Relaxed structures: MoSeTe

In a sheet of MoSeTe, one Te atom in 12 was replaced by P, As or Bi. All runs used one cell of 36 atoms, in which the atoms and the in-plane lattice relaxed.

A sheet of MoSeTe, relaxed in r2SCAN:
36
Lattice="0 -11.8635 0 10.3045 5.9318 0 0 0 16.8072" pbc="T T F"
Te 0 -10.725 6.534
Te 0 -4.793 6.534
Te 3.435 -4.793 6.534
Te 6.87 -4.793 6.534
Te 3.435 1.139 6.534
Te 6.87 1.139 6.534
Se 1.717 -7.763 6.819
Se 5.152 -7.763 6.819
Se 1.717 -1.831 6.819
Se 5.152 -1.831 6.819
Se 8.587 -1.831 6.819
Se 8.587 4.1 6.819
Mo 1.717 -9.737 8.403
Mo 0 -6.771 8.404
Mo 3.435 -6.772 8.404
Mo 6.87 -6.771 8.404
Mo 1.717 -3.806 8.403
Mo 5.152 -3.806 8.403
Mo 8.587 -3.806 8.403
Mo 0 -0.84 8.404
Mo 3.435 -0.84 8.404
Mo 6.87 -0.84 8.404
Mo 5.152 2.126 8.403
Mo 8.587 2.126 8.403
Se 0 -10.729 9.988
Se 0 -4.797 9.988
Se 3.435 -4.797 9.988
Se 6.87 -4.797 9.988
Se 3.435 1.135 9.988
Se 6.87 1.135 9.988
Te 1.717 -7.759 10.273
Te 5.152 -7.759 10.273
Te 1.717 -1.827 10.273
Te 5.152 -1.827 10.273
Te 8.587 -1.827 10.273
Te 8.587 4.105 10.273

P substituting for Te in a sheet of MoSeTe, 1 in 12, spin-polarized, relaxed in r2SCAN:
36
Lattice="0 -11.8556 0 10.2639 5.9278 0 0 0 16.8072" pbc="T T F"
Te 0 -4.787 6.506
Te 3.43 -4.791 6.501
Te 6.906 -4.795 6.514
Te 3.358 1.132 6.514
Te 6.834 1.137 6.501
Se 1.689 -7.779 6.813
Se 5.124 -7.76 6.787
Se 8.575 -1.852 6.813
Se 1.693 -1.806 6.806
Se 5.14 -1.833 6.787
Se 8.571 4.122 6.806
P 0 -10.724 7.04
Mo 1.671 -9.741 8.425
Mo 0 -6.754 8.393
Mo 3.416 -6.767 8.377
Mo 6.84 -6.771 8.379
Mo 1.714 -3.796 8.374
Mo 5.152 -3.811 8.369
Mo 8.593 -3.814 8.425
Mo 0 -0.807 8.422
Mo 3.424 -0.843 8.379
Mo 6.848 -0.839 8.377
Mo 5.112 2.117 8.369
Mo 8.55 2.132 8.374
Se 0 -4.776 9.967
Se 3.43 -4.791 9.952
Se 6.838 -4.808 9.976
Se 3.426 1.12 9.976
Se 6.834 1.137 9.952
Se 0 -10.722 10.092
Te 5.121 -7.764 10.243
Te 5.143 -1.837 10.243
Te 1.709 -7.73 10.273
Te 1.728 -1.834 10.265
Te 8.555 -1.802 10.273
Te 8.536 4.094 10.265

P substituting for Te in a sheet of MoSeTe, 1 in 12, spin-polarized, relaxed in PBEsol:
36
Lattice="0 -11.6432 0 10.083 5.8216 0 0 0 16.8072" pbc="T T F"
Te 0 -4.702 6.501
Te 3.371 -4.705 6.496
Te 6.786 -4.708 6.505
Te 3.297 1.114 6.505
Te 6.712 1.116 6.496
Se 1.661 -7.637 6.797
Se 5.035 -7.621 6.771
Se 1.662 -1.778 6.79
Se 5.048 -1.8 6.771
Se 8.422 -1.816 6.797
Se 8.421 4.044 6.79
P 0 -10.534 7.012
Mo 1.647 -9.562 8.426
Mo 0 -6.633 8.393
Mo 3.358 -6.645 8.374
Mo 6.721 -6.648 8.376
Mo 1.684 -3.731 8.38
Mo 5.063 -3.743 8.374
Mo 8.436 -3.74 8.426
Mo 0 -0.802 8.416
Mo 3.362 -0.826 8.376
Mo 6.725 -0.823 8.374
Mo 5.02 2.079 8.374
Mo 8.399 2.091 8.38
Se 0 -4.692 9.988
Se 3.371 -4.706 9.972
Se 6.718 -4.722 9.996
Se 3.364 1.1 9.996
Se 6.712 1.115 9.972
Se 0 -10.53 10.091
Te 1.68 -7.591 10.282
Te 5.034 -7.624 10.251
Te 1.697 -1.802 10.274
Te 5.049 -1.802 10.251
Te 8.403 -1.769 10.282
Te 8.386 4.02 10.274

As substituting for Te in a sheet of MoSeTe, 1 in 12, relaxed in r2SCAN:
36
Lattice="0 -11.8346 0 10.2544 5.9173 0 0 0 16.8072" pbc="T T F"
Te 0 -4.787 6.516
Te 3.423 -4.782 6.51
Te 6.905 -4.779 6.53
Te 3.349 1.138 6.53
Te 6.832 1.136 6.51
As 0 -10.708 6.73
Se 1.686 -7.78 6.811
Se 5.127 -7.742 6.798
Se 8.568 -1.862 6.811
Se 1.677 -1.79 6.809
Se 5.127 -1.825 6.798
Se 8.578 4.127 6.809
Mo 1.651 -9.733 8.43
Mo 0 -6.757 8.399
Mo 3.409 -6.758 8.389
Mo 6.845 -6.759 8.396
Mo 1.706 -3.785 8.383
Mo 5.14 -3.801 8.379
Mo 8.604 -3.816 8.43
Mo 0 -0.787 8.436
Mo 3.409 -0.842 8.396
Mo 6.845 -0.841 8.389
Mo 5.115 2.116 8.379
Mo 8.549 2.132 8.383
Se 0 -4.777 9.974
Se 3.421 -4.782 9.967
Se 6.84 -4.791 9.984
Se 3.415 1.126 9.984
Se 6.833 1.135 9.967
Se 0 -10.702 10.079
Te 1.708 -7.73 10.279
Te 5.12 -7.746 10.255
Te 1.716 -1.832 10.278
Te 5.134 -1.828 10.255
Te 8.547 -1.813 10.279
Te 8.538 4.086 10.278

As substituting for Te in a sheet of MoSeTe, 1 in 12, relaxed in PBEsol:
36
Lattice="0 -11.6382 0 10.0431 5.8191 0 0 0 16.8072" pbc="T T F"
Te 0 -4.713 6.507
Te 3.354 -4.703 6.502
Te 6.772 -4.7 6.522
Te 3.271 1.119 6.522
Te 6.689 1.116 6.502
As 0 -10.54 6.69
Se 1.648 -7.652 6.794
Se 5.025 -7.608 6.786
Se 1.638 -1.762 6.79
Se 5.018 -1.789 6.786
Se 8.395 -1.833 6.794
Se 8.405 4.057 6.79
Mo 1.614 -9.568 8.437
Mo 0 -6.645 8.392
Mo 3.331 -6.644 8.383
Mo 6.717 -6.644 8.393
Mo 1.669 -3.721 8.391
Mo 5.037 -3.737 8.384
Mo 8.429 -3.749 8.437
Mo 0 -0.768 8.424
Mo 3.326 -0.825 8.393
Mo 6.712 -0.825 8.383
Mo 5.006 2.082 8.384
Mo 8.374 2.098 8.391
Se 0 -4.7 9.992
Se 3.352 -4.702 9.986
Se 6.701 -4.708 10.004
Se 3.342 1.111 10.004
Se 6.691 1.117 9.986
Se 0 -10.523 10.094
Te 1.674 -7.607 10.293
Te 5.016 -7.617 10.261
Te 1.675 -1.806 10.291
Te 5.027 -1.798 10.261
Te 8.369 -1.788 10.293
Te 8.368 4.013 10.291

Bi substituting for Te in a sheet of MoSeTe, 1 in 12, spin-polarized, relaxed in r2SCAN:
36
Lattice="0 -11.8812 0 10.2431 5.9406 0 0 0 16.8072" pbc="T T F"
Bi 0 -10.773 6.308
Te 0 -4.807 6.543
Te 3.428 -4.799 6.532
Te 6.899 -4.807 6.538
Te 3.344 1.134 6.538
Te 6.815 1.141 6.532
Se 1.685 -7.777 6.823
Se 5.118 -7.773 6.822
Se 1.691 -1.831 6.813
Se 5.125 -1.833 6.822
Se 8.558 -1.836 6.823
Se 8.552 4.11 6.813
Mo 1.65 -9.726 8.441
Mo 0 -6.787 8.416
Mo 3.407 -6.776 8.406
Mo 6.85 -6.793 8.401
Mo 1.712 -3.808 8.405
Mo 5.146 -3.815 8.399
Mo 8.593 -3.785 8.441
Mo 3.393 -0.852 8.401
Mo 0 -0.828 8.419
Mo 6.837 -0.835 8.406
Mo 5.097 2.126 8.399
Mo 8.531 2.132 8.405
Se 0 -10.745 10.028
Se 0 -4.8 9.99
Se 3.431 -4.798 9.986
Se 6.852 -4.807 9.991
Se 3.391 1.133 9.991
Se 6.812 1.143 9.986
Te 1.712 -7.76 10.303
Te 5.122 -7.776 10.265
Te 1.708 -1.841 10.289
Te 5.121 -1.836 10.265
Te 8.531 -1.819 10.303
Te 8.535 4.1 10.289

Bi substituting for Te in a sheet of MoSeTe, 1 in 12, spin-polarized, relaxed in PBEsol:
36
Lattice="0 -11.6724 0 10.0564 5.8362 0 0 0 16.8072" pbc="T T F"
Bi 0 -10.58 6.296
Te 0 -4.723 6.535
Te 3.365 -4.716 6.527
Te 6.765 -4.723 6.53
Te 3.292 1.113 6.53
Te 6.691 1.121 6.527
Se 1.657 -7.641 6.802
Se 5.025 -7.635 6.805
Se 1.661 -1.796 6.8
Se 5.032 -1.799 6.805
Se 8.399 -1.805 6.802
Se 8.396 4.04 6.8
Mo 1.626 -9.558 8.437
Mo 0 -6.67 8.408
Mo 3.345 -6.658 8.403
Mo 6.721 -6.671 8.399
Mo 1.68 -3.742 8.412
Mo 5.049 -3.745 8.406
Mo 8.431 -3.722 8.437
Mo 0 -0.808 8.413
Mo 3.335 -0.834 8.399
Mo 6.712 -0.822 8.403
Mo 5.007 2.091 8.406
Mo 8.377 2.094 8.412
Se 0 -10.554 10.041
Se 0 -4.721 10.007
Se 3.366 -4.714 10.006
Se 6.726 -4.72 10.007
Se 3.33 1.116 10.007
Se 6.69 1.122 10.006
Te 1.68 -7.63 10.308
Te 5.028 -7.639 10.279
Te 1.674 -1.809 10.296
Te 5.028 -1.803 10.279
Te 8.376 -1.794 10.308
Te 8.383 4.027 10.296
